Relaxed structures: MgGaAlO4

Biaxial strain was applied to MgGaAlO4 in the (001) plane. Positive strain is tensile. The atoms and the rest of the lattice relaxed, so that the only stress is the imposed one.

MgGaAlO4 (Imma), -1.5% biaxial strain in the (001) plane, relaxed in PBEsol (VASP):
{"group": "Imma", "cell": {"a": 5.694, "b": 5.77, "c": 8.4}, "sites": [["Al", "4c", 0.25, 0.25, 0.25], ["Ga", "4b", 0, 0, 0.5], ["Mg", "4e", 0, 0.25, 0.8744], ["O", "8h", 0, 0.0268, 0.2602], ["O", "8i", 0.2343, 0.25, 0.48]]}

MgGaAlO4 (Imma), +1.5% biaxial strain in the (001) plane, relaxed in PBEsol (VASP):
{"group": "Imma", "cell": {"a": 5.867, "b": 5.946, "c": 8.109}, "sites": [["Al", "4d", 0.25, 0.25, 0.75], ["Ga", "4b", 0, 0, 0.5], ["Mg", "4e", 0, 0.25, 0.1257], ["O", "8h", 0, 0.0324, 0.7446], ["O", "8i", 0.2278, 0.25, 0.5147]]}

MgGaAlO4 (Imma), +3% biaxial strain in the (001) plane, relaxed in PBEsol (VASP):
{"group": "Imma", "cell": {"a": 5.954, "b": 6.034, "c": 7.956}, "sites": [["Al", "4d", 0.25, 0.25, 0.75], ["Ga", "4b", 0, 0, 0.5], ["Mg", "4e", 0, 0.25, 0.1256], ["O", "8h", 0, 0.0351, 0.7473], ["O", "8i", 0.2248, 0.25, 0.5117]]}

MgGaAlO4 (Imma), +3% biaxial strain in the (001) plane, other dimensions held, relaxed in PBEsol (VASP):
{"group": "Imma", "cell": {"a": 5.954, "b": 6.034, "c": 8.255}, "sites": [["Al", "4d", 0.25, 0.25, 0.75], ["Ga", "4b", 0, 0, 0.5], ["Mg", "4e", 0, 0.25, 0.125], ["O", "8h", 0, 0.0329, 0.7433], ["O", "8i", 0.2271, 0.25, 0.516]]}
